Relaxed structures: Ge3Si

Biaxial strain was applied to Ge3Si in the (001) plane. Positive strain is tensile. Indices refer to the conventional cell of the ordered crystal (P21/m). On the hexagonal axes of the simpler crystal in which Si and Ge aren't told apart, (001) is of the type {10-10}. The atoms and the rest of the lattice relaxed, so that the only stress is the imposed one.

Ge3Si (P21/m), relaxed in LDA (CP2K):
{"group": "P2_1/m", "cell": {"a": 6.437, "b": 3.901, "c": 6.744, "beta": 90.02}, "sites": [["Ge", "2e", 0.0616, 0.25, 0.5873], ["Ge", "2e", 0.432, 0.75, 0.0817], ["Ge", "2e", 0.4381, 0.25, 0.5847], ["Si", "2e", 0.0604, 0.75, 0.0792]]}

Ge3Si (P21/m), -2% biaxial strain in the (001) plane, relaxed in r2SCAN (VASP):
{"group": "P2_1/m", "cell": {"a": 6.395, "b": 3.873, "c": 6.893, "beta": 90.03}, "sites": [["Ge", "2e", 0.0602, 0.25, 0.5895], ["Ge", "2e", 0.4319, 0.75, 0.083], ["Ge", "2e", 0.4389, 0.25, 0.5863], ["Si", "2e", 0.0593, 0.75, 0.08]]}

Ge3Si (P21/m), -2% biaxial strain in the (001) plane, relaxed in PBEsol (GPAW):
{"group": "P2_1/m", "cell": {"a": 6.395, "b": 3.883, "c": 6.925, "beta": 90.05}, "sites": [["Ge", "2e", 0.0598, 0.25, 0.5898], ["Ge", "2e", 0.432, 0.75, 0.0831], ["Ge", "2e", 0.4394, 0.25, 0.5868], ["Si", "2e", 0.0586, 0.75, 0.0799]]}

Ge3Si (P21/m), -2% biaxial strain in the (001) plane, relaxed in LDA (CP2K):
{"group": "P2_1/m", "cell": {"a": 6.305, "b": 3.825, "c": 6.813, "beta": 90.04}, "sites": [["Ge", "2e", 0.0604, 0.25, 0.5889], ["Ge", "2e", 0.4329, 0.75, 0.0834], ["Ge", "2e", 0.439, 0.25, 0.5862], ["Si", "2e", 0.0594, 0.75, 0.0807]]}

Ge3Si (P21/m), -1% biaxial strain in the (001) plane, relaxed in r2SCAN (VASP):
{"group": "P2_1/m", "cell": {"a": 6.46, "b": 3.913, "c": 6.863, "beta": 90.02}, "sites": [["Ge", "2e", 0.0607, 0.25, 0.5888], ["Ge", "2e", 0.4314, 0.75, 0.0822], ["Ge", "2e", 0.4386, 0.25, 0.5856], ["Si", "2e", 0.0597, 0.75, 0.0793]]}

Ge3Si (P21/m), -1% biaxial strain in the (001) plane, relaxed in PBEsol (GPAW):
{"group": "P2_1/m", "cell": {"a": 6.46, "b": 3.922, "c": 6.89, "beta": 90.04}, "sites": [["Ge", "2e", 0.0605, 0.25, 0.589], ["Ge", "2e", 0.4315, 0.75, 0.0822], ["Ge", "2e", 0.4389, 0.25, 0.586], ["Si", "2e", 0.0591, 0.75, 0.0792]]}

Ge3Si (P21/m), -1% biaxial strain in the (001) plane, relaxed in LDA (CP2K):
{"group": "P2_1/m", "cell": {"a": 6.37, "b": 3.864, "c": 6.778, "beta": 90.03}, "sites": [["Ge", "2e", 0.061, 0.25, 0.5881], ["Ge", "2e", 0.4325, 0.75, 0.0825], ["Ge", "2e", 0.4385, 0.25, 0.5855], ["Si", "2e", 0.0599, 0.75, 0.08]]}

Ge3Si (P21/m), +1% biaxial strain in the (001) plane, relaxed in r2SCAN (VASP):
{"group": "P2_1/m", "cell": {"a": 6.59, "b": 3.992, "c": 6.809, "beta": 90.0}, "sites": [["Ge", "2e", 0.0618, 0.75, 0.4127], ["Ge", "2e", 0.4307, 0.25, 0.9192], ["Ge", "2e", 0.4379, 0.75, 0.4157], ["Si", "2e", 0.0604, 0.25, 0.9219]]}

Ge3Si (P21/m), +1% biaxial strain in the (001) plane, relaxed in PBEsol (GPAW):
{"group": "P2_1/m", "cell": {"a": 6.591, "b": 4.001, "c": 6.818, "beta": 90.0}, "sites": [["Ge", "2e", 0.0617, 0.25, 0.4128], ["Ge", "2e", 0.4306, 0.75, 0.9197], ["Ge", "2e", 0.438, 0.25, 0.4158], ["Si", "2e", 0.06, 0.75, 0.9225]]}

Ge3Si (P21/m), +1% biaxial strain in the (001) plane, relaxed in LDA (CP2K):
{"group": "P2_1/m", "cell": {"a": 6.498, "b": 3.942, "c": 6.717, "beta": 90.01}, "sites": [["Ge", "2e", 0.062, 0.25, 0.5866], ["Ge", "2e", 0.4317, 0.75, 0.0809], ["Ge", "2e", 0.4379, 0.25, 0.584], ["Si", "2e", 0.0607, 0.75, 0.0785]]}

Ge3Si (P21/m), +2% biaxial strain in the (001) plane, relaxed in r2SCAN (VASP):
{"group": "P2_1/m", "cell": {"a": 6.656, "b": 4.031, "c": 6.785, "beta": 90.01}, "sites": [["Ge", "2e", 0.0621, 0.75, 0.4133], ["Ge", "2e", 0.4305, 0.25, 0.9199], ["Ge", "2e", 0.4377, 0.75, 0.4163], ["Si", "2e", 0.0606, 0.25, 0.9224]]}

Ge3Si (P21/m), +2% biaxial strain in the (001) plane, relaxed in PBEsol (GPAW):
{"group": "P2_1/m", "cell": {"a": 6.656, "b": 4.041, "c": 6.788, "beta": 90.01}, "sites": [["Ge", "2e", 0.0622, 0.75, 0.4135], ["Ge", "2e", 0.4303, 0.25, 0.9205], ["Ge", "2e", 0.4378, 0.75, 0.4164], ["Si", "2e", 0.0603, 0.25, 0.9231]]}

Ge3Si (P21/m), +2% biaxial strain in the (001) plane, relaxed in LDA (CP2K):
{"group": "P2_1/m", "cell": {"a": 6.563, "b": 3.981, "c": 6.688, "beta": 90.0}, "sites": [["Ge", "2e", 0.0624, 0.25, 0.5859], ["Ge", "2e", 0.4313, 0.75, 0.08], ["Ge", "2e", 0.4376, 0.25, 0.5833], ["Si", "2e", 0.0609, 0.75, 0.0777]]}

Ge3Si (P21/m), +2% biaxial strain in the (001) plane, other dimensions held, relaxed in r2SCAN (VASP):
{"group": "P2_1/m", "cell": {"a": 6.656, "b": 4.031, "c": 6.837, "beta": 90.02}, "sites": [["Ge", "2e", 0.0619, 0.75, 0.413], ["Ge", "2e", 0.4308, 0.25, 0.9194], ["Ge", "2e", 0.4379, 0.75, 0.4159], ["Si", "2e", 0.0604, 0.25, 0.9221]]}

Ge3Si (P21/m), +2% biaxial strain in the (001) plane, other dimensions held, relaxed in PBEsol (GPAW):
{"group": "P2_1/m", "cell": {"a": 6.656, "b": 4.041, "c": 6.854, "beta": 90.03}, "sites": [["Ge", "2e", 0.0618, 0.25, 0.587], ["Ge", "2e", 0.4307, 0.75, 0.0801], ["Ge", "2e", 0.438, 0.25, 0.584], ["Si", "2e", 0.0601, 0.75, 0.0774]]}

Ge3Si (P21/m), +2% biaxial strain in the (001) plane, other dimensions held, relaxed in LDA (CP2K):
{"group": "P2_1/m", "cell": {"a": 6.563, "b": 3.981, "c": 6.748, "beta": 90.02}, "sites": [["Ge", "2e", 0.0621, 0.75, 0.4136], ["Ge", "2e", 0.4316, 0.25, 0.9194], ["Ge", "2e", 0.4379, 0.75, 0.4163], ["Si", "2e", 0.0607, 0.25, 0.9218]]}
